Relaxed structures: NbMoCr3C2

A uniaxial stress strained NbMoCr3C2 along [001]. Positive strain is tensile. Indices refer to the conventional cell of the ordered crystal (Cm). The atoms and the rest of the lattice relaxed, so that the only stress is the imposed one.

NbMoCr3C2 (Cm), -2% uniaxial strain along [001], relaxed in r2SCAN:
{"group": "Cm", "cell": {"a": 8.58, "b": 2.939, "c": 6.503, "beta": 114.48}, "sites": [["C", "2a", 0.1459, 0.5, 0.234], ["C", "2a", 0.3494, 0, 0.7728], ["Cr", "2a", 0.0038, 0, 0.997], ["Cr", "2a", 0.1311, 0, 0.4424], ["Cr", "2a", 0.3689, 0.5, 0.5635], ["Mo", "2a", 0.1523, 0.5, 0.7864], ["Nb", "2a", 0.3485, 0, 0.2038]]}

NbMoCr3C2 (Cm), -2% uniaxial strain along [001], relaxed in PBEsol:
{"group": "Cm", "cell": {"a": 8.556, "b": 2.92, "c": 6.449, "beta": 114.44}, "sites": [["C", "2a", 0.1465, 0.5, 0.2333], ["C", "2a", 0.3485, 0, 0.7726], ["Cr", "2a", 0.0036, 0, 0.9969], ["Cr", "2a", 0.13, 0, 0.4414], ["Cr", "2a", 0.3699, 0.5, 0.564], ["Mo", "2a", 0.154, 0.5, 0.7881], ["Nb", "2a", 0.3476, 0, 0.2037]]}

NbMoCr3C2 (Cm), -2% uniaxial strain along [001], relaxed in HSE06:
{"group": "Cm", "cell": {"a": 8.514, "b": 2.922, "c": 6.453, "beta": 114.44}, "sites": [["C", "2a", 0.1473, 0.5, 0.2337], ["C", "2a", 0.3478, 0, 0.774], ["Cr", "2a", 0.0043, 0, 0.997], ["Cr", "2a", 0.1331, 0, 0.4433], ["Cr", "2a", 0.3671, 0.5, 0.5641], ["Mo", "2a", 0.1497, 0.5, 0.7854], ["Nb", "2a", 0.3507, 0, 0.2026]]}

NbMoCr3C2 (Cm), -1% uniaxial strain along [001], relaxed in r2SCAN:
{"group": "Cm", "cell": {"a": 8.553, "b": 2.93, "c": 6.569, "beta": 114.63}, "sites": [["C", "2a", 0.1446, 0.5, 0.2358], ["C", "2a", 0.3513, 0, 0.771], ["Cr", "2a", 0.0038, 0, 0.9972], ["Cr", "2a", 0.131, 0, 0.4428], ["Cr", "2a", 0.369, 0.5, 0.563], ["Mo", "2a", 0.153, 0.5, 0.7856], ["Nb", "2a", 0.3473, 0, 0.2046]]}

NbMoCr3C2 (Cm), -1% uniaxial strain along [001], relaxed in PBEsol:
{"group": "Cm", "cell": {"a": 8.529, "b": 2.91, "c": 6.515, "beta": 114.58}, "sites": [["C", "2a", 0.1452, 0.5, 0.2351], ["C", "2a", 0.3503, 0, 0.7708], ["Cr", "2a", 0.0037, 0, 0.9972], ["Cr", "2a", 0.1298, 0, 0.4418], ["Cr", "2a", 0.37, 0.5, 0.5635], ["Mo", "2a", 0.1546, 0.5, 0.7872], ["Nb", "2a", 0.3464, 0, 0.2043]]}

NbMoCr3C2 (Cm), -1% uniaxial strain along [001], relaxed in HSE06:
{"group": "Cm", "cell": {"a": 8.48, "b": 2.914, "c": 6.519, "beta": 114.53}, "sites": [["C", "2a", 0.1462, 0.5, 0.2354], ["C", "2a", 0.3497, 0, 0.7722], ["Cr", "2a", 0.0042, 0, 0.9972], ["Cr", "2a", 0.1332, 0, 0.4437], ["Cr", "2a", 0.367, 0.5, 0.5633], ["Mo", "2a", 0.1503, 0.5, 0.7847], ["Nb", "2a", 0.3494, 0, 0.2034]]}

NbMoCr3C2 (Cm), +1% uniaxial strain along [001], relaxed in r2SCAN:
{"group": "Cm", "cell": {"a": 8.519, "b": 2.913, "c": 6.702, "beta": 115.11}, "sites": [["C", "2a", 0.142, 0.5, 0.2385], ["C", "2a", 0.3547, 0, 0.7679], ["Cr", "2a", 0.0036, 0, 0.9976], ["Cr", "2a", 0.1308, 0, 0.4429], ["Cr", "2a", 0.3694, 0.5, 0.5626], ["Mo", "2a", 0.1547, 0.5, 0.7843], ["Nb", "2a", 0.3448, 0, 0.2061]]}

NbMoCr3C2 (Cm), +1% uniaxial strain along [001], relaxed in PBEsol:
{"group": "Cm", "cell": {"a": 8.493, "b": 2.893, "c": 6.647, "beta": 115.02}, "sites": [["C", "2a", 0.1426, 0.5, 0.238], ["C", "2a", 0.3535, 0, 0.7677], ["Cr", "2a", 0.0036, 0, 0.9976], ["Cr", "2a", 0.1295, 0, 0.4422], ["Cr", "2a", 0.3705, 0.5, 0.563], ["Mo", "2a", 0.1561, 0.5, 0.7858], ["Nb", "2a", 0.3443, 0, 0.2058]]}

NbMoCr3C2 (Cm), +1% uniaxial strain along [001], relaxed in HSE06:
{"group": "Cm", "cell": {"a": 8.436, "b": 2.9, "c": 6.651, "beta": 114.93}, "sites": [["C", "2a", 0.1441, 0.5, 0.2381], ["C", "2a", 0.3528, 0, 0.7692], ["Cr", "2a", 0.0039, 0, 0.9975], ["Cr", "2a", 0.1333, 0, 0.4439], ["Cr", "2a", 0.3671, 0.5, 0.5625], ["Mo", "2a", 0.1516, 0.5, 0.7835], ["Nb", "2a", 0.3472, 0, 0.2052]]}

NbMoCr3C2 (Cm), +2% uniaxial strain along [001], relaxed in r2SCAN:
{"group": "Cm", "cell": {"a": 8.51, "b": 2.904, "c": 6.768, "beta": 115.39}, "sites": [["C", "2a", 0.1408, 0.5, 0.2396], ["C", "2a", 0.3563, 0, 0.7665], ["Cr", "2a", 0.0035, 0, 0.9977], ["Cr", "2a", 0.1307, 0, 0.4428], ["Cr", "2a", 0.3696, 0.5, 0.5625], ["Mo", "2a", 0.1555, 0.5, 0.7839], ["Nb", "2a", 0.3437, 0, 0.2068]]}

NbMoCr3C2 (Cm), +2% uniaxial strain along [001], relaxed in PBEsol:
{"group": "Cm", "cell": {"a": 8.483, "b": 2.884, "c": 6.713, "beta": 115.28}, "sites": [["C", "2a", 0.1414, 0.5, 0.239], ["C", "2a", 0.355, 0, 0.7664], ["Cr", "2a", 0.0034, 0, 0.9977], ["Cr", "2a", 0.1294, 0, 0.4422], ["Cr", "2a", 0.3707, 0.5, 0.5629], ["Mo", "2a", 0.1568, 0.5, 0.7853], ["Nb", "2a", 0.3432, 0, 0.2065]]}

NbMoCr3C2 (Cm), +2% uniaxial strain along [001], relaxed in r2SCAN+rVV10:
{"group": "Cm", "cell": {"a": 8.49, "b": 2.901, "c": 6.744, "beta": 115.28}, "sites": [["C", "2a", 0.1411, 0.5, 0.2392], ["C", "2a", 0.356, 0, 0.7671], ["Cr", "2a", 0.0036, 0, 0.9978], ["Cr", "2a", 0.1306, 0, 0.443], ["Cr", "2a", 0.3696, 0.5, 0.5623], ["Mo", "2a", 0.1551, 0.5, 0.7842], ["Nb", "2a", 0.3441, 0, 0.2065]]}

NbMoCr3C2 (Cm), +2% uniaxial strain along [001], relaxed in HSE06:
{"group": "Cm", "cell": {"a": 8.423, "b": 2.892, "c": 6.716, "beta": 115.18}, "sites": [["C", "2a", 0.1431, 0.5, 0.2393], ["C", "2a", 0.3542, 0, 0.7679], ["Cr", "2a", 0.0038, 0, 0.9976], ["Cr", "2a", 0.1334, 0, 0.4438], ["Cr", "2a", 0.3672, 0.5, 0.5623], ["Mo", "2a", 0.1523, 0.5, 0.7832], ["Nb", "2a", 0.346, 0, 0.2059]]}

NbMoCr3C2 (Cm), +2% uniaxial strain along [001], other dimensions held, relaxed in r2SCAN:
{"group": "Cm", "cell": {"a": 8.562, "b": 2.921, "c": 6.768, "beta": 115.28}, "sites": [["C", "2a", 0.141, 0.5, 0.2395], ["C", "2a", 0.3556, 0, 0.7667], ["Cr", "2a", 0.0036, 0, 0.9976], ["Cr", "2a", 0.1309, 0, 0.4428], ["Cr", "2a", 0.3694, 0.5, 0.5628], ["Mo", "2a", 0.1555, 0.5, 0.7838], ["Nb", "2a", 0.3439, 0, 0.2067]]}

NbMoCr3C2 (Cm), +2% uniaxial strain along [001], other dimensions held, relaxed in PBEsol:
{"group": "Cm", "cell": {"a": 8.538, "b": 2.901, "c": 6.713, "beta": 115.21}, "sites": [["C", "2a", 0.1418, 0.5, 0.2389], ["C", "2a", 0.3541, 0, 0.7665], ["Cr", "2a", 0.0035, 0, 0.9976], ["Cr", "2a", 0.1297, 0, 0.442], ["Cr", "2a", 0.3706, 0.5, 0.5633], ["Mo", "2a", 0.157, 0.5, 0.7852], ["Nb", "2a", 0.3434, 0, 0.2064]]}

NbMoCr3C2 (Cm), +2% uniaxial strain along [001], other dimensions held, relaxed in HSE06:
{"group": "Cm", "cell": {"a": 8.485, "b": 2.906, "c": 6.716, "beta": 115.15}, "sites": [["C", "2a", 0.1434, 0.5, 0.2392], ["C", "2a", 0.3534, 0, 0.7682], ["Cr", "2a", 0.004, 0, 0.9975], ["Cr", "2a", 0.1337, 0, 0.4437], ["Cr", "2a", 0.367, 0.5, 0.5627], ["Mo", "2a", 0.1522, 0.5, 0.7829], ["Nb", "2a", 0.3464, 0, 0.2058]]}
